Relaxed structures: Nb

The outermost plane of Nb on both faces of a (001) film of Nb was replaced by Ti, Fe or Mo. The film has 7 atoms in its cell. They relaxed, at the in-plane lattice that an earlier step gave it.

A (001) film of Nb, about 12 Å thick, relaxed in PBE (Quantum ESPRESSO):
7
Lattice="3.3097 0 0 0 3.3097 0 0 0 22.9207" pbc="T T F"
Nb 1.655 1.655 6.687
Nb 0 0 8.133
Nb 1.655 1.655 9.801
Nb 0 0 11.46
Nb 1.655 1.655 13.12
Nb 0 0 14.788
Nb 1.655 1.655 16.234

A (001) film of Nb, about 12 Å thick, with Ti for the outermost Nb, relaxed in PBE (Quantum ESPRESSO):
7
Lattice="3.3097 0 0 0 3.3097 0 0 0 22.547" pbc="T T F"
Ti 1.655 1.655 6.491
Nb 0 0 7.975
Nb 1.655 1.655 9.602
Nb 0 0 11.274
Nb 1.655 1.655 12.945
Nb 0 0 14.572
Ti 1.655 1.655 16.056

A (001) film of Nb, about 12 Å thick, with Fe for the outermost Nb, spin-polarized, relaxed in PBE (Quantum ESPRESSO):
7
Lattice="3.3097 0 0 0 3.3097 0 0 0 22.547" pbc="T T F"
Fe 1.655 1.655 6.765
Nb 0 0 7.943
Nb 1.655 1.655 9.656
Nb 0 0 11.274
Nb 1.655 1.655 12.891
Nb 0 0 14.604
Fe 1.655 1.655 15.782

A (001) film of Nb, about 12 Å thick, with Mo for the outermost Nb, spin-polarized, relaxed in PBE (Quantum ESPRESSO):
7
Lattice="3.3097 0 0 0 3.3097 0 0 0 22.547" pbc="T T F"
Mo 1.655 1.655 6.624
Nb 0 0 7.92
Nb 1.655 1.655 9.663
Nb 0 0 11.274
Nb 1.655 1.655 12.884
Nb 0 0 14.627
Mo 1.655 1.655 15.923
